Relaxed structures: Ta4CoP

In Ta4CoP, one P atom in 4 was replaced by C, As or Te. All runs used one cell of 24 atoms, in which the atoms and the lattice relaxed.

Ta4CoP (P4/mcc), relaxed in AM05 (VASP):
{"group": "P4/mcc", "cell": {"a": 6.07, "c": 4.928}, "sites": [["Co", "2a", 0, 0, 0.25], ["P", "2c", 0.5, 0.5, 0.25], ["Ta", "8m", 0.1575, 0.3325, 0.5]]}

Ta4CoP (P4/mcc), relaxed in BEEF-vdW (VASP):
{"group": "P4/mcc", "cell": {"a": 6.14, "c": 4.993}, "sites": [["Co", "2a", 0, 0, 0.25], ["P", "2c", 0.5, 0.5, 0.25], ["Ta", "8m", 0.158, 0.333, 0.5]]}

Ta4CoP (P4/mcc), relaxed in r2SCAN+rVV10 (our DFT code):
{"group": "P4/mcc", "cell": {"a": 6.096, "c": 4.95}, "sites": [["Co", "2a", 0, 0, 0.25], ["P", "2c", 0.5, 0.5, 0.25], ["Ta", "8m", 0.1565, 0.332, 0.5]]}

C substituting for P in Ta4CoP (P4/mcc), 1 in 4, relaxed in r2SCAN (our DFT code):
{"group": "I422", "cell": {"a": 8.554, "c": 9.936}, "sites": [["C", "2a", 0, 0, 0], ["Co", "4c", 0, 0.5, 0], ["Co", "4d", 0, 0.5, 0.25], ["P", "2b", 0, 0, 0.5], ["P", "4e", 0, 0, 0.2521], ["Ta", "16k", 0.0863, 0.2463, 0.8787], ["Ta", "16k", 0.0876, 0.2568, 0.3744]]}

C substituting for P in Ta4CoP (P4/mcc), 1 in 4, relaxed in PBEsol (our DFT code):
{"group": "I422", "cell": {"a": 8.511, "c": 9.875}, "sites": [["C", "2a", 0, 0, 0], ["Co", "4c", 0, 0.5, 0], ["Co", "4d", 0, 0.5, 0.25], ["P", "2b", 0, 0, 0.5], ["P", "4e", 0, 0, 0.2518], ["Ta", "16k", 0.0862, 0.2451, 0.879], ["Ta", "16k", 0.0876, 0.2558, 0.3744]]}

C substituting for P in Ta4CoP (P4/mcc), 1 in 4, relaxed in BEEF-vdW (VASP):
{"group": "I422", "cell": {"a": 8.596, "c": 9.995}, "sites": [["C", "2a", 0, 0, 0], ["Co", "4c", 0, 0.5, 0], ["Co", "4d", 0, 0.5, 0.25], ["P", "2b", 0, 0, 0.5], ["P", "4e", 0, 0, 0.2528], ["Ta", "16k", 0.086, 0.2446, 0.8786], ["Ta", "16k", 0.0877, 0.2555, 0.3745]]}

C substituting for P in Ta4CoP (P4/mcc), 1 in 4, relaxed in r2SCAN+rVV10 (our DFT code):
{"group": "I422", "cell": {"a": 8.536, "c": 9.9}, "sites": [["C", "2a", 0, 0, 0], ["Co", "4c", 0, 0.5, 0], ["Co", "4d", 0, 0.5, 0.25], ["P", "2b", 0, 0, 0.5], ["P", "4e", 0, 0, 0.2518], ["Ta", "16k", 0.0866, 0.2465, 0.8787], ["Ta", "16k", 0.0877, 0.2567, 0.3745]]}

As substituting for P in Ta4CoP (P4/mcc), 1 in 4, relaxed in r2SCAN (our DFT code):
{"group": "I422", "cell": {"a": 8.673, "c": 9.965}, "sites": [["As", "2a", 0, 0, 0], ["Co", "4c", 0, 0.5, 0], ["Co", "4d", 0, 0.5, 0.25], ["P", "2b", 0, 0, 0.5], ["P", "4e", 0, 0, 0.2542], ["Ta", "16k", 0.0883, 0.2595, 0.8729], ["Ta", "16k", 0.0885, 0.2556, 0.3756]]}

As substituting for P in Ta4CoP (P4/mcc), 1 in 4, relaxed in PBEsol (our DFT code):
{"group": "I422", "cell": {"a": 8.63, "c": 9.909}, "sites": [["As", "2a", 0, 0, 0], ["Co", "4c", 0, 0.5, 0], ["Co", "4d", 0, 0.5, 0.25], ["P", "2b", 0, 0, 0.5], ["P", "4e", 0, 0, 0.2542], ["Ta", "16k", 0.0882, 0.2589, 0.8728], ["Ta", "16k", 0.0884, 0.2551, 0.3756]]}

As substituting for P in Ta4CoP (P4/mcc), 1 in 4, relaxed in BEEF-vdW (VASP):
{"group": "I422", "cell": {"a": 8.72, "c": 10.02}, "sites": [["As", "2a", 0, 0, 0], ["Co", "4c", 0, 0.5, 0], ["Co", "4d", 0, 0.5, 0.25], ["P", "2b", 0, 0, 0.5], ["P", "4e", 0, 0, 0.2543], ["Ta", "16k", 0.0883, 0.2587, 0.8726], ["Ta", "16k", 0.0883, 0.2545, 0.3757]]}

As substituting for P in Ta4CoP (P4/mcc), 1 in 4, relaxed in r2SCAN+rVV10 (our DFT code):
{"group": "I422", "cell": {"a": 8.651, "c": 9.936}, "sites": [["As", "2a", 0, 0, 0], ["Co", "4c", 0, 0.5, 0], ["Co", "4d", 0, 0.5, 0.25], ["P", "2b", 0, 0, 0.5], ["P", "4e", 0, 0, 0.2542], ["Ta", "16k", 0.0883, 0.2594, 0.8729], ["Ta", "16k", 0.0885, 0.2556, 0.3756]]}

Te substituting for P in Ta4CoP (P4/mcc), 1 in 4, relaxed in r2SCAN (our DFT code):
{"group": "I422", "cell": {"a": 8.72, "c": 10.065}, "sites": [["Co", "4c", 0, 0.5, 0], ["Co", "4d", 0, 0.5, 0.25], ["P", "2b", 0, 0, 0.5], ["P", "4e", 0, 0, 0.2633], ["Ta", "16k", 0.0885, 0.2652, 0.8694], ["Ta", "16k", 0.0897, 0.2547, 0.3768], ["Te", "2a", 0, 0, 0]]}

Te substituting for P in Ta4CoP (P4/mcc), 1 in 4, relaxed in PBEsol (our DFT code):
{"group": "I422", "cell": {"a": 8.677, "c": 10.009}, "sites": [["Co", "4c", 0, 0.5, 0], ["Co", "4d", 0, 0.5, 0.25], ["P", "2b", 0, 0, 0.5], ["P", "4e", 0, 0, 0.2629], ["Ta", "16k", 0.0886, 0.2645, 0.8692], ["Ta", "16k", 0.0895, 0.2545, 0.3769], ["Te", "2a", 0, 0, 0]]}

Te substituting for P in Ta4CoP (P4/mcc), 1 in 4, relaxed in AM05 (VASP):
{"group": "I422", "cell": {"a": 8.663, "c": 9.989}, "sites": [["Co", "4c", 0, 0.5, 0], ["Co", "4d", 0, 0.5, 0.25], ["P", "2b", 0, 0, 0.5], ["P", "4e", 0, 0, 0.2627], ["Ta", "16k", 0.0884, 0.2644, 0.8692], ["Ta", "16k", 0.0894, 0.2543, 0.3769], ["Te", "2a", 0, 0, 0]]}

Te substituting for P in Ta4CoP (P4/mcc), 1 in 4, relaxed in BEEF-vdW (VASP):
{"group": "I422", "cell": {"a": 8.767, "c": 10.118}, "sites": [["Co", "4c", 0, 0.5, 0], ["Co", "4d", 0, 0.5, 0.25], ["P", "2b", 0, 0, 0.5], ["P", "4e", 0, 0, 0.2632], ["Ta", "16k", 0.0887, 0.2643, 0.8691], ["Ta", "16k", 0.0895, 0.2539, 0.3769], ["Te", "2a", 0, 0, 0]]}

Te substituting for P in Ta4CoP (P4/mcc), 1 in 4, relaxed in r2SCAN+rVV10 (our DFT code):
{"group": "I422", "cell": {"a": 8.698, "c": 10.034}, "sites": [["Co", "4c", 0, 0.5, 0], ["Co", "4d", 0, 0.5, 0.25], ["P", "2b", 0, 0, 0.5], ["P", "4e", 0, 0, 0.2631], ["Ta", "16k", 0.0885, 0.2649, 0.8694], ["Ta", "16k", 0.0897, 0.2549, 0.3768], ["Te", "2a", 0, 0, 0]]}
